Relaxed structures: TiS2

One point defect at a time was put into TiS2: S vacancy; Ti interstitial. The perfect cell has 27 atoms. Its lattice was held, and the atoms relaxed.

TiS2 (P-3m1), relaxed in optB88-vdW (SIESTA):
{"group": "P-3m1", "cell": {"a": 3.425, "c": 5.756}, "sites": [["S", "2d", "1/3", "2/3", 0.2486], ["Ti", "1a", 0, 0, 0]]}

A neutral S vacancy in TiS2 (P-3m1), 27-atom cell, relaxed in r2SCAN+D3(BJ) (VASP):
{"group": "R3m", "cell": {"a": 10.21, "c": 17.05}, "sites": [["S", "3a", 0, 0, 0.3606], ["S", "3a", 0, 0, 0.6912], ["S", "9b", 0.1046, 0.2091, 0.8642], ["S", "9b", 0.108, 0.216, 0.1897], ["S", "9b", 0.1105, 0.5552, 0.1923], ["S", "18c", 0.0079, 0.3382, 0.6954], ["Ti", "9b", 0.2075, 0.415, 0.7882], ["Ti", "9b", 0.2206, 0.1103, 0.444], ["Ti", "9b", 0.2214, 0.4429, 0.4387]]}

A neutral S vacancy in TiS2 (P-3m1), 27-atom cell, relaxed in optB88-vdW (SIESTA):
{"group": "R3m", "cell": {"a": 10.275, "c": 17.269}, "sites": [["S", "3a", 0, 0, 0.3604], ["S", "3a", 0, 0, 0.6912], ["S", "9b", 0.1048, 0.2095, 0.8642], ["S", "9b", 0.1082, 0.2163, 0.1903], ["S", "9b", 0.1105, 0.5552, 0.1926], ["S", "18c", 0.0078, 0.3382, 0.695], ["Ti", "9b", 0.2078, 0.4156, 0.7882], ["Ti", "9b", 0.2202, 0.1101, 0.4443], ["Ti", "9b", 0.2209, 0.4418, 0.4382]]}

A neutral Ti interstitial in TiS2 (P-3m1), 27-atom cell, relaxed in r2SCAN+D3(BJ) (VASP):
{"group": "R-3m", "cell": {"a": 10.21, "c": 17.05}, "sites": [["S", "18h", 0.1092, 0.5546, 0.0854], ["S", "18h", 0.1095, 0.5548, 0.4156], ["S", "18h", 0.1103, 0.5552, 0.7488], ["Ti", "3a", 0, 0, 0], ["Ti", "3b", 0, 0, 0.5], ["Ti", "6c", 0, 0, 0.1715], ["Ti", "18g", 0, 0.335, 0.5]]}

A neutral Ti interstitial in TiS2 (P-3m1), 27-atom cell, relaxed in optB88-vdW (SIESTA):
{"group": "R-3m", "cell": {"a": 10.275, "c": 17.269}, "sites": [["S", "18h", 0.1094, 0.5547, 0.0847], ["S", "18h", 0.1095, 0.5547, 0.4153], ["S", "18h", 0.1101, 0.5551, 0.7487], ["Ti", "3a", 0, 0, 0], ["Ti", "3b", 0, 0, 0.5], ["Ti", "6c", 0, 0, 0.1731], ["Ti", "18g", 0, 0.3342, 0.5]]}
